Computed properties of Pb4CdSeTe4 (I4/mmm)

The starting structure is that of PbTe (Fm-3m), with 1/5 of the Te replaced by Se and 1/5 of the Pb replaced by Cd in one ordered arrangement.

VASP relaxed the cell in r2SCAN, with PBE PAW potentials (Se, Cd, Te, Pb_d), a 450 eV cutoff, Gaussian smearing of 0.02 eV. That geometry also served for the hybrid HSE06 (VASP). A copy was also relaxed with PBEsol (VASP).

Computing times, on virtual CPUs of a shared Intel Xeon server
Method | k-points | One run
r2SCAN (VASP) | 6×6×6 | 4.4 min on 4 CPUs
PBEsol (VASP) | 6×6×6 | 3.4 min on 1 CPU
SCAN (VASP) | 6×6×6 | 3.6 min on 12 CPUs
SCAN+rVV10 (VASP) | 6×6×6 | 6 min on 16 CPUs
B3LYP (VASP) | 3×3×3 | 3.1 min on 16 CPUs
HSE06 (VASP) | 3×3×3 | 3.3 min on 16 CPUs
One run is the wall time to compute the 10-atom cell from scratch, at fixed geometry with those k-points, plus any analysis of its bands, orbitals and charges, which differs between methods.

A machine-learned potential finds that this structure, once disturbed, distorts and gains at least 27 meV per atom. Spin-orbit coupling is left out of the properties listed below, though the crystal holds Pb and Te. Optical values are for the mean permittivity over polarisations, from direct transitions, broadened by 0.1 eV or more, and lack excitons, local fields and phonons. They have a k-mesh of their own (8×8×8), which can leave them a few per cent off. For HSE06 they come from the transitions of r2SCAN, all moved by the difference between the direct gaps, which can jump by a few tenths of an eV where that gap changes its k-point or its bands. The onset of absorption is not the band gap. In tests on known crystals, it was typically 23% too low in PBEsol and 8% too low in r2SCAN, but 9% too high with the hybrid HSE06.

Method | Band gap (eV) | Formation energy (eV/atom) | Volume per atom (Å³) | Onset of strong absorption (10 per μm), in eV
r2SCAN | 0.67 | −0.497 | 33.04 | 1.51
HSE06 | 0.87 | n/a | n/a | 1.59
PBEsol | 0.33 | −0.352 | 31.57 | 1.17

In r2SCAN the gap is indirect; the valence edge is mainly Te p and Pb s; the conduction edge is mainly Cd s, Pb p and Te p. The hybrid B3LYP in the program VASP disagrees on the band gap, giving 1.17 eV.

At 0 K, PBEsol finds it unstable, with imaginary vibration at the zone centre (down to 74i cm⁻¹).

The crystal is tetragonal (I4/mmm). Its primitive cell in POSCAR format:
Pb4CdSeTe4
1.0
0 -4.5813 0
-4.5813 0 0
2.2906 -2.2906 -15.7447
Se Cd Te Pb
1 1 4 4
Direct
0 0 0
0.5 0.5 0
0.5912 0.4088 0.8176
0.4088 0.5912 0.1824
0.8011 0.1989 0.3979
0.1989 0.8011 0.6021
0.9089 0.0911 0.1823
0.2995 0.7005 0.4009
0.7005 0.2995 0.5991
0.0911 0.9089 0.8177